Relaxed structures: Ba3ZnN2O

Films of Ba3ZnN2O with (110) faces were cut to different thicknesses. Each has the bulk's composition, and bare surfaces. The in-plane lattice was held at the bulk's, and all atoms relaxed.

Ba3ZnN2O (P4/mmm), relaxed in r2SCAN+SOC:
{"group": "P4/mmm", "cell": {"a": 4.107, "c": 9.166}, "sites": [["Ba", "1a", 0, 0, 0], ["Ba", "2h", 0.5, 0.5, 0.2818], ["N", "2g", 0, 0, 0.3011], ["O", "1c", 0.5, 0.5, 0], ["Zn", "1b", 0, 0, 0.5]]}

The (110) surface of Ba3ZnN2O (P4/mmm), 5.7 Å film, relaxed in HSE06:
14
Lattice="9.1847 0 0 0 5.7979 0 0 0 15.871" pbc="T T F"
Ba 0 2.899 6.474
Ba 2.505 0 6.564
Ba 6.68 0 6.564
Zn 4.592 2.899 6.563
N 2.756 2.899 6.706
N 6.428 2.899 6.706
O 0 0 6.866
O 0 2.899 9.005
N 2.756 0 9.165
N 6.428 0 9.165
Zn 4.592 0 9.308
Ba 2.505 2.899 9.307
Ba 6.68 2.899 9.307
Ba 0 0 9.397

The (110) surface of Ba3ZnN2O (P4/mmm), 5.7 Å film, relaxed in PBEsol:
14
Lattice="9.0824 0 0 0 5.742 0 0 0 15.871" pbc="T T F"
Ba 0 2.871 6.483
Ba 2.487 0 6.55
Ba 6.596 0 6.55
Zn 4.541 2.871 6.629
N 2.714 2.871 6.737
N 6.368 2.871 6.737
O 0 0 6.877
O 0 2.871 8.994
N 2.714 0 9.134
N 6.368 0 9.134
Zn 4.541 0 9.242
Ba 2.487 2.871 9.321
Ba 6.596 2.871 9.321
Ba 0 0 9.388

The (110) surface of Ba3ZnN2O (P4/mmm), 5.7 Å film, relaxed in r2SCAN:
14
Lattice="9.1668 0 0 0 5.8087 0 0 0 15.871" pbc="T T F"
Ba 2.518 0 6.547
Ba 6.649 0 6.547
Ba 0 2.904 6.47
Zn 4.583 2.904 6.58
N 2.756 2.904 6.706
N 6.411 2.904 6.706
O 0 0 6.859
O 0 2.904 9.012
N 2.756 0 9.165
N 6.411 0 9.165
Zn 4.583 0 9.291
Ba 2.518 2.904 9.324
Ba 6.649 2.904 9.324
Ba 0 0 9.401

The (110) surface of Ba3ZnN2O (P4/mmm), 5.7 Å film, relaxed in r2SCAN+SOC:
14
Lattice="9.1663 0 0 0 5.8079 0 0 0 15.871" pbc="T T F"
Ba 2.517 0 6.547
Ba 6.649 0 6.547
Ba 0 2.904 6.47
Zn 4.583 2.904 6.58
N 2.755 2.904 6.706
N 6.411 2.904 6.706
O 0 0 6.86
O 0 2.904 9.011
N 2.755 0 9.165
N 6.411 0 9.165
Zn 4.583 0 9.291
Ba 2.517 2.904 9.324
Ba 6.649 2.904 9.324
Ba 0 0 9.401

The (110) surface of Ba3ZnN2O (P4/mmm), 8.6 Å film, relaxed in HSE06:
21
Lattice="9.1847 0 0 0 5.7979 0 0 0 18.742" pbc="T T F"
Zn 4.592 2.899 6.435
Ba 2.5 0 6.537
Ba 6.685 0 6.537
Ba 0 2.899 6.525
N 2.749 2.899 6.569
N 6.436 2.899 6.569
O 0 0 6.719
Ba 0 0 9.371
N 2.765 0 9.371
Zn 4.592 0 9.371
N 6.419 0 9.371
O 0 2.899 9.371
Ba 2.591 2.899 9.371
Ba 6.594 2.899 9.371
O 0 0 12.023
Ba 2.5 0 12.205
Ba 6.685 0 12.205
Ba 0 2.899 12.217
N 2.749 2.899 12.173
N 6.436 2.899 12.173
Zn 4.592 2.899 12.307

The (110) surface of Ba3ZnN2O (P4/mmm), 8.6 Å film, relaxed in PBEsol:
21
Lattice="9.0824 0 0 0 5.742 0 0 0 18.742" pbc="T T F"
Zn 4.541 2.871 6.497
Ba 2.49 0 6.551
Ba 6.593 0 6.551
Ba 0 2.871 6.553
N 2.71 2.871 6.602
N 6.373 2.871 6.602
O 0 0 6.738
Ba 0 0 9.371
N 2.724 0 9.371
Zn 4.541 0 9.371
N 6.358 0 9.371
O 0 2.871 9.371
Ba 2.578 2.871 9.371
Ba 6.504 2.871 9.371
O 0 0 12.004
N 2.71 2.871 12.14
N 6.373 2.871 12.14
Ba 2.49 0 12.191
Ba 6.593 0 12.191
Ba 0 2.871 12.189
Zn 4.541 2.871 12.245

The (110) surface of Ba3ZnN2O (P4/mmm), 8.6 Å film, relaxed in r2SCAN:
21
Lattice="9.1668 0 0 0 5.8087 0 0 0 18.742" pbc="T T F"
Zn 4.583 2.904 6.447
Ba 2.515 0 6.52
Ba 6.652 0 6.52
Ba 0 2.904 6.526
N 2.75 2.904 6.565
N 6.417 2.904 6.565
O 0 0 6.713
Ba 0 0 9.371
N 2.764 0 9.371
Zn 4.583 0 9.371
N 6.403 0 9.371
O 0 2.904 9.371
Ba 2.608 2.904 9.371
Ba 6.559 2.904 9.371
O 0 0 12.029
Ba 2.515 0 12.222
Ba 6.652 0 12.222
Ba 0 2.904 12.216
N 2.75 2.904 12.177
N 6.417 2.904 12.177
Zn 4.583 2.904 12.295

The (110) surface of Ba3ZnN2O (P4/mmm), 8.6 Å film, relaxed in r2SCAN+SOC:
21
Lattice="9.1663 0 0 0 5.8079 0 0 0 18.742" pbc="T T F"
Zn 4.583 2.904 6.447
Ba 2.515 0 6.519
Ba 6.652 0 6.519
Ba 0 2.904 6.527
N 2.75 2.904 6.566
N 6.417 2.904 6.566
O 0 0 6.713
Ba 0 0 9.371
N 2.764 0 9.371
Zn 4.583 0 9.371
N 6.402 0 9.371
O 0 2.904 9.371
Ba 2.608 2.904 9.371
Ba 6.559 2.904 9.371
O 0 0 12.029
Ba 2.515 0 12.223
Ba 6.652 0 12.223
Ba 0 2.904 12.214
N 2.75 2.904 12.176
N 6.417 2.904 12.176
Zn 4.583 2.904 12.295

The (110) surface of Ba3ZnN2O (P4/mmm), 11.5 Å film, relaxed in HSE06:
28
Lattice="9.1847 0 0 0 5.7979 0 0 0 21.613" pbc="T T F"
Ba 2.494 0 6.513
Ba 6.69 0 6.513
Ba 0 2.899 6.525
Zn 4.592 2.899 6.452
N 2.753 2.899 6.597
N 6.432 2.899 6.597
O 0 0 6.803
N 2.764 0 9.236
N 6.421 0 9.236
O 0 2.899 9.213
Zn 4.592 0 9.267
Ba 2.579 2.899 9.324
Ba 6.606 2.899 9.324
Ba 0 0 9.392
Ba 0 2.899 12.221
Ba 2.579 0 12.289
Ba 6.606 0 12.289
Zn 4.592 2.899 12.346
O 0 0 12.4
N 2.764 2.899 12.377
N 6.421 2.899 12.377
O 0 2.899 14.81
N 2.753 0 15.016
N 6.432 0 15.016
Ba 0 0 15.088
Ba 2.494 2.899 15.1
Ba 6.69 2.899 15.1
Zn 4.592 0 15.161

The (110) surface of Ba3ZnN2O (P4/mmm), 11.5 Å film, relaxed in PBEsol:
28
Lattice="9.0824 0 0 0 5.742 0 0 0 21.613" pbc="T T F"
Ba 2.48 0 6.535
Ba 6.602 0 6.535
Zn 4.541 2.871 6.541
Ba 0 2.871 6.562
N 2.713 2.871 6.654
N 6.369 2.871 6.654
O 0 0 6.843
N 2.722 0 9.235
N 6.36 0 9.235
O 0 2.871 9.209
Zn 4.541 0 9.261
Ba 0 0 9.407
Ba 2.564 2.871 9.353
Ba 6.519 2.871 9.353
Ba 0 2.871 12.206
Ba 2.564 0 12.26
Ba 6.519 0 12.26
O 0 0 12.404
N 2.722 2.871 12.378
Zn 4.541 2.871 12.352
N 6.36 2.871 12.378
O 0 2.871 14.77
N 2.713 0 14.959
N 6.369 0 14.959
Ba 0 0 15.051
Zn 4.541 0 15.072
Ba 2.48 2.871 15.078
Ba 6.602 2.871 15.078

The (110) surface of Ba3ZnN2O (P4/mmm), 11.5 Å film, relaxed in r2SCAN:
28
Lattice="9.1668 0 0 0 5.8087 0 0 0 21.613" pbc="T T F"
Ba 2.507 0 6.495
Ba 6.66 0 6.495
Ba 0 2.904 6.524
Zn 4.583 2.904 6.464
N 2.753 2.904 6.593
N 6.414 2.904 6.593
O 0 0 6.798
N 2.763 0 9.238
N 6.404 0 9.238
O 0 2.904 9.221
Zn 4.583 0 9.264
Ba 2.595 2.904 9.333
Ba 6.571 2.904 9.333
Ba 0 0 9.398
Ba 0 2.904 12.215
Ba 2.595 0 12.28
Ba 6.571 0 12.28
Zn 4.583 2.904 12.349
O 0 0 12.392
N 2.763 2.904 12.375
N 6.404 2.904 12.375
O 0 2.904 14.815
N 2.753 0 15.02
N 6.414 0 15.02
Ba 0 0 15.089
Zn 4.583 0 15.149
Ba 2.507 2.904 15.118
Ba 6.66 2.904 15.118

The (110) surface of Ba3ZnN2O (P4/mmm), 11.5 Å film, relaxed in r2SCAN+SOC:
28
Lattice="9.1663 0 0 0 5.8079 0 0 0 21.613" pbc="T T F"
Ba 2.507 0 6.494
Ba 6.659 0 6.494
Ba 0 2.904 6.525
Zn 4.583 2.904 6.464
N 2.753 2.904 6.593
N 6.413 2.904 6.593
O 0 0 6.798
N 2.763 0 9.238
N 6.404 0 9.238
O 0 2.904 9.22
Zn 4.583 0 9.265
Ba 2.595 2.904 9.333
Ba 6.571 2.904 9.333
Ba 0 0 9.398
Ba 0 2.904 12.215
Ba 2.595 0 12.28
Ba 6.571 0 12.28
Zn 4.583 2.904 12.348
O 0 0 12.393
N 2.763 2.904 12.374
N 6.404 2.904 12.374
O 0 2.904 14.815
N 2.753 0 15.02
N 6.413 0 15.02
Ba 0 0 15.088
Zn 4.583 0 15.149
Ba 2.507 2.904 15.119
Ba 6.659 2.904 15.119

The (110) surface of Ba3ZnN2O (P4/mmm), 14.4 Å film, relaxed in HSE06:
35
Lattice="9.1847 0 0 0 5.7979 0 0 0 24.484" pbc="T T F"
Zn 4.592 2.899 6.418
Ba 2.494 0 6.504
Ba 6.69 0 6.504
Ba 0 2.899 6.516
N 2.75 2.899 6.56
N 6.435 2.899 6.56
O 0 0 6.773
N 2.765 0 9.265
Zn 4.592 0 9.282
N 6.42 0 9.265
O 0 2.899 9.289
Ba 2.579 2.899 9.315
Ba 6.605 2.899 9.315
Ba 0 0 9.391
O 0 0 12.242
Ba 2.572 0 12.242
Ba 6.613 0 12.242
Ba 0 2.899 12.242
N 2.761 2.899 12.242
Zn 4.592 2.899 12.242
N 6.424 2.899 12.242
Ba 0 0 15.093
N 2.765 0 15.219
Zn 4.592 0 15.202
N 6.42 0 15.219
O 0 2.899 15.195
Ba 2.579 2.899 15.169
Ba 6.605 2.899 15.169
O 0 0 17.711
N 2.75 2.899 17.924
N 6.435 2.899 17.924
Ba 2.494 0 17.98
Ba 6.69 0 17.98
Ba 0 2.899 17.968
Zn 4.592 2.899 18.066

The (110) surface of Ba3ZnN2O (P4/mmm), 14.4 Å film, relaxed in PBEsol:
35
Lattice="9.0824 0 0 0 5.742 0 0 0 24.484" pbc="T T F"
Ba 2.481 0 6.543
Ba 6.601 0 6.543
Zn 4.541 2.871 6.512
Ba 0 2.871 6.574
N 2.711 2.871 6.623
N 6.371 2.871 6.623
O 0 0 6.824
N 2.724 0 9.286
Zn 4.541 0 9.299
N 6.358 0 9.286
O 0 2.871 9.304
Ba 2.567 2.871 9.349
Ba 6.516 2.871 9.349
Ba 0 0 9.423
O 0 0 12.242
Ba 2.563 0 12.242
Ba 6.52 0 12.242
Ba 0 2.871 12.242
N 2.72 2.871 12.242
Zn 4.541 2.871 12.242
N 6.362 2.871 12.242
Ba 0 0 15.061
Ba 2.567 2.871 15.135
Ba 6.516 2.871 15.135
N 2.724 0 15.198
Zn 4.541 0 15.185
N 6.358 0 15.198
O 0 2.871 15.18
O 0 0 17.66
Ba 2.481 0 17.941
Ba 6.601 0 17.941
Ba 0 2.871 17.91
N 2.711 2.871 17.861
N 6.371 2.871 17.861
Zn 4.541 2.871 17.972

The (110) surface of Ba3ZnN2O (P4/mmm), 14.4 Å film, relaxed in r2SCAN:
35
Lattice="9.1668 0 0 0 5.8087 0 0 0 24.484" pbc="T T F"
Zn 4.583 2.904 6.425
Ba 2.508 0 6.481
Ba 6.659 0 6.481
Ba 0 2.904 6.514
N 2.751 2.904 6.55
N 6.416 2.904 6.55
O 0 0 6.763
N 2.764 0 9.262
Zn 4.583 0 9.276
N 6.403 0 9.262
O 0 2.904 9.289
Ba 2.596 2.904 9.314
Ba 6.571 2.904 9.314
Ba 0 0 9.392
O 0 0 12.242
Ba 2.589 0 12.242
Ba 6.578 0 12.242
Ba 0 2.904 12.242
N 2.76 2.904 12.242
Zn 4.583 2.904 12.242
N 6.406 2.904 12.242
Ba 0 0 15.092
N 2.764 0 15.222
Zn 4.583 0 15.208
N 6.403 0 15.222
O 0 2.904 15.195
Ba 2.596 2.904 15.17
Ba 6.571 2.904 15.17
O 0 0 17.721
N 2.751 2.904 17.934
N 6.416 2.904 17.934
Ba 2.508 0 18.003
Ba 6.659 0 18.003
Ba 0 2.904 17.97
Zn 4.583 2.904 18.059

The (110) surface of Ba3ZnN2O (P4/mmm), 14.4 Å film, relaxed in r2SCAN+SOC:
35
Lattice="9.1663 0 0 0 5.8079 0 0 0 24.484" pbc="T T F"
Zn 4.583 2.904 6.426
Ba 2.508 0 6.481
Ba 6.659 0 6.481
Ba 0 2.904 6.515
N 2.751 2.904 6.551
N 6.416 2.904 6.551
O 0 0 6.763
N 2.764 0 9.262
Zn 4.583 0 9.276
N 6.402 0 9.262
O 0 2.904 9.287
Ba 2.595 2.904 9.314
Ba 6.571 2.904 9.314
Ba 0 0 9.392
O 0 0 12.242
Ba 2.589 0 12.242
Ba 6.578 0 12.242
Ba 0 2.904 12.242
N 2.76 2.904 12.242
Zn 4.583 2.904 12.242
N 6.406 2.904 12.242
Ba 0 0 15.092
N 2.764 0 15.222
Zn 4.583 0 15.208
N 6.402 0 15.222
O 0 2.904 15.196
Ba 2.595 2.904 15.17
Ba 6.571 2.904 15.17
O 0 0 17.721
N 2.751 2.904 17.933
N 6.416 2.904 17.933
Ba 2.508 0 18.003
Ba 6.659 0 18.003
Ba 0 2.904 17.969
Zn 4.583 2.904 18.058
